Relaxed structures: NiCo2Si6

One point defect at a time was put into NiCo2Si6: Co vacancy; Si-on-Co antisite; O interstitial. The perfect cell has 36 atoms. Its lattice was held, and the atoms relaxed.

A neutral Co vacancy in NiCo2Si6 (P-3m1), 36-atom cell, relaxed in PBEsol (VASP):
{"group": "P3m1", "cell": {"a": 7.517, "c": 9.268}, "sites": [["Co", "1c", "2/3", "1/3", 0.3258], ["Co", "3d", 0.1683, 0.3366, 0.337], ["Co", "3d", 0.3337, 0.1668, 0.6684], ["Ni", "1a", 0, 0, 0.0064], ["Ni", "3d", 0.0055, 0.5027, 0.9961], ["Si", "1a", 0, 0, 0.2597], ["Si", "1a", 0, 0, 0.7486], ["Si", "1b", "1/3", "2/3", 0.4279], ["Si", "1b", "1/3", "2/3", 0.8941], ["Si", "1c", "2/3", "1/3", 0.082], ["Si", "1c", "2/3", "1/3", 0.579], ["Si", "3d", 0.002, 0.501, 0.2526], ["Si", "3d", 0.0065, 0.5033, 0.7423], ["Si", "3d", 0.1675, 0.3349, 0.5837], ["Si", "3d", 0.1675, 0.335, 0.0907], ["Si", "3d", 0.3319, 0.166, 0.9146], ["Si", "3d", 0.3353, 0.1677, 0.4175]]}

A neutral O interstitial in NiCo2Si6 (P-3m1), 36-atom cell, relaxed in PBEsol (VASP):
37
Lattice="7.5173 0 0 -3.7586 6.5102 0 0 0 9.2676" pbc="T T T"
Ni 2.241 3.255 -0.001
Ni 5.401 3.255 0
Ni 0.099 6.423 0.018
Si -1.864 5.426 0.82
Si 2.024 5.434 0.809
Si -0.263 2.029 0.94
Si 3.781 2.009 0.921
Si 1.974 3.208 2.393
Si -1.881 3.258 2.384
Si -3.7 6.47 2.389
Si 0.073 6.461 2.385
Co 3.827 2.111 3.148
Co 0.043 2.159 3.083
Co -1.817 5.419 3.071
Co 1.939 5.392 3.078
Si 1.923 1.074 3.894
Si 5.703 1.056 3.905
Si 0.053 4.326 3.875
Si 3.811 4.315 3.862
Si 0.053 2.185 5.393
Si 3.811 2.196 5.406
Si 1.923 5.437 5.374
Si -1.814 5.454 5.363
Co 3.827 4.399 6.12
Co 1.939 1.119 6.19
Co 5.7 1.092 6.197
Co 0.044 4.351 6.185
Si 0.073 0.049 6.883
Si 3.817 0.04 6.879
Si 1.975 3.303 6.875
Si 5.636 3.253 6.884
Si -0.263 4.481 8.328
Si 3.782 4.501 8.347
Si 5.653 1.084 8.448
Si 2.024 1.075 8.459
Ni 0.098 0.086 9.25
O 0.371 3.253 9.265
